Relaxed structures: NbS

The crystal structure of NbS was changed from NiAs type to P-6m2 or wurtzite. The composition was held, and the atoms and the lattice relaxed within each structure's symmetry.

NbS (P63/mmc), started as NiAs type, relaxed in GAM (VASP):
{"group": "P6_3/mmc", "cell": {"a": 3.21, "c": 6.851}, "sites": [["Nb", "2a", 0, 0, 0], ["S", "2c", "1/3", "2/3", 0.25]]}

NbS (P63/mmc), started as wurtzite, unstable to distortion according to a learned potential, relaxed in PBEsol (our DFT code):
{"group": "P6_3/mmc", "cell": {"a": 4.136, "c": 4.962}, "sites": [["Nb", "2d", "1/3", "2/3", 0.75], ["S", "2c", "1/3", "2/3", 0.25]]}

NbS (P63/mmc), started as wurtzite, unstable to distortion according to a learned potential, relaxed in GAM (VASP):
{"group": "P6_3/mmc", "cell": {"a": 4.153, "c": 5.048}, "sites": [["Nb", "2d", "1/3", "2/3", 0.75], ["S", "2c", "1/3", "2/3", 0.25]]}
